Relaxed structures: HfTi5N6

Biaxial strain was applied to HfTi5N6 in the (010) plane. Positive strain is tensile. Indices refer to the conventional cell of the ordered crystal (C2/m). On the cubic axes of the simpler crystal in which Ti and Hf aren't told apart, (010) is of the type {110}. The atoms and the rest of the lattice relaxed, so that the only stress is the imposed one.

HfTi5N6 (C2/m), relaxed in LAK (VASP):
{"group": "C2/m", "cell": {"a": 10.151, "b": 3.07, "c": 8.661, "beta": 115.24}, "sites": [["Hf", "2a", 0, 0, 0], ["N", "4i", 0.0014, 0, 0.254], ["N", "4i", 0.1653, 0.5, 0.5824], ["N", "4i", 0.1705, 0.5, 0.0855], ["Ti", "2c", 0, 0, 0.5], ["Ti", "4i", 0.1665, 0.5, 0.8257], ["Ti", "4i", 0.1701, 0.5, 0.3413]]}

HfTi5N6 (C2/m), relaxed in RPBE (SIESTA):
{"group": "C2/m", "cell": {"a": 10.172, "b": 3.075, "c": 8.686, "beta": 115.27}, "sites": [["Hf", "2a", 0, 0, 0], ["N", "4i", 0.0014, 0, 0.2551], ["N", "4i", 0.1657, 0.5, 0.5824], ["N", "4i", 0.172, 0.5, 0.0867], ["Ti", "2c", 0, 0, 0.5], ["Ti", "4i", 0.1664, 0.5, 0.8244], ["Ti", "4i", 0.1693, 0.5, 0.342]]}

HfTi5N6 (C2/m), -0.8% biaxial strain in the (010) plane, relaxed in LDA (VASP):
{"group": "C2/m", "cell": {"a": 9.839, "b": 3.013, "c": 8.399, "beta": 115.24}, "sites": [["Hf", "2a", 0, 0, 0], ["N", "4i", 0.0022, 0, 0.2563], ["N", "4i", 0.1654, 0.5, 0.5822], ["N", "4i", 0.1733, 0.5, 0.0871], ["Ti", "2c", 0, 0, 0.5], ["Ti", "4i", 0.1653, 0.5, 0.8264], ["Ti", "4i", 0.1697, 0.5, 0.3402]]}

HfTi5N6 (C2/m), -0.8% biaxial strain in the (010) plane, relaxed in RPBE (SIESTA):
{"group": "C2/m", "cell": {"a": 10.091, "b": 3.09, "c": 8.617, "beta": 115.27}, "sites": [["Hf", "2a", 0, 0, 0], ["N", "4i", 0.0016, 0, 0.2555], ["N", "4i", 0.1656, 0.5, 0.5824], ["N", "4i", 0.1721, 0.5, 0.0866], ["Ti", "2c", 0, 0, 0.5], ["Ti", "4i", 0.1661, 0.5, 0.8251], ["Ti", "4i", 0.1695, 0.5, 0.3414]]}

HfTi5N6 (C2/m), +0.8% biaxial strain in the (010) plane, relaxed in LDA (VASP):
{"group": "C2/m", "cell": {"a": 9.997, "b": 2.984, "c": 8.535, "beta": 115.24}, "sites": [["Hf", "2a", 0, 0, 0], ["N", "4i", 0.0019, 0, 0.2557], ["N", "4i", 0.1656, 0.5, 0.5822], ["N", "4i", 0.1732, 0.5, 0.0874], ["Ti", "2c", 0, 0, 0.5], ["Ti", "4i", 0.1658, 0.5, 0.8254], ["Ti", "4i", 0.1694, 0.5, 0.341]]}

HfTi5N6 (C2/m), +0.8% biaxial strain in the (010) plane, relaxed in RPBE (SIESTA):
{"group": "C2/m", "cell": {"a": 10.254, "b": 3.06, "c": 8.756, "beta": 115.27}, "sites": [["Hf", "2a", 0, 0, 0], ["N", "4i", 0.0011, 0, 0.2548], ["N", "4i", 0.1658, 0.5, 0.5824], ["N", "4i", 0.1719, 0.5, 0.087], ["Ti", "2c", 0, 0, 0.5], ["Ti", "4i", 0.1667, 0.5, 0.8236], ["Ti", "4i", 0.1689, 0.5, 0.3425]]}

HfTi5N6 (C2/m), +1.6% biaxial strain in the (010) plane, relaxed in LDA (VASP):
{"group": "C2/m", "cell": {"a": 10.077, "b": 2.97, "c": 8.602, "beta": 115.24}, "sites": [["Hf", "2a", 0, 0, 0], ["N", "4i", 0.0016, 0, 0.2553], ["N", "4i", 0.1657, 0.5, 0.5822], ["N", "4i", 0.1732, 0.5, 0.0876], ["Ti", "2c", 0, 0, 0.5], ["Ti", "4i", 0.1661, 0.5, 0.8247], ["Ti", "4i", 0.1691, 0.5, 0.3414]]}

HfTi5N6 (C2/m), +1.6% biaxial strain in the (010) plane, relaxed in LAK (VASP):
{"group": "C2/m", "cell": {"a": 10.314, "b": 3.04, "c": 8.8, "beta": 115.25}, "sites": [["Hf", "2a", 0, 0, 0], ["N", "4i", 0.0007, 0, 0.2532], ["N", "4i", 0.1658, 0.5, 0.5826], ["N", "4i", 0.1704, 0.5, 0.0858], ["Ti", "2c", 0, 0, 0.5], ["Ti", "4i", 0.1668, 0.5, 0.824], ["Ti", "4i", 0.1688, 0.5, 0.3422]]}

HfTi5N6 (C2/m), +1.6% biaxial strain in the (010) plane, relaxed in RPBE (SIESTA):
{"group": "C2/m", "cell": {"a": 10.335, "b": 3.047, "c": 8.825, "beta": 115.27}, "sites": [["Hf", "2a", 0, 0, 0], ["N", "4i", 0.0008, 0, 0.2544], ["N", "4i", 0.166, 0.5, 0.5824], ["N", "4i", 0.1719, 0.5, 0.0873], ["Ti", "2c", 0, 0, 0.5], ["Ti", "4i", 0.167, 0.5, 0.8225], ["Ti", "4i", 0.1686, 0.5, 0.3432]]}

HfTi5N6 (C2/m), +1.6% biaxial strain in the (010) plane, other dimensions held, relaxed in LDA (VASP):
{"group": "C2/m", "cell": {"a": 10.077, "b": 2.998, "c": 8.602, "beta": 115.24}, "sites": [["Hf", "2a", 0, 0, 0], ["N", "4i", 0.0016, 0, 0.2553], ["N", "4i", 0.1657, 0.5, 0.5822], ["N", "4i", 0.1728, 0.5, 0.0874], ["Ti", "2c", 0, 0, 0.5], ["Ti", "4i", 0.1663, 0.5, 0.8248], ["Ti", "4i", 0.1693, 0.5, 0.3415]]}

HfTi5N6 (C2/m), +1.6% biaxial strain in the (010) plane, other dimensions held, relaxed in RPBE (SIESTA):
{"group": "C2/m", "cell": {"a": 10.335, "b": 3.075, "c": 8.825, "beta": 115.27}, "sites": [["Hf", "2a", 0, 0, 0], ["N", "4i", 0.0008, 0, 0.2544], ["N", "4i", 0.166, 0.5, 0.5824], ["N", "4i", 0.1716, 0.5, 0.0871], ["Ti", "2c", 0, 0, 0.5], ["Ti", "4i", 0.167, 0.5, 0.8224], ["Ti", "4i", 0.1686, 0.5, 0.3433]]}
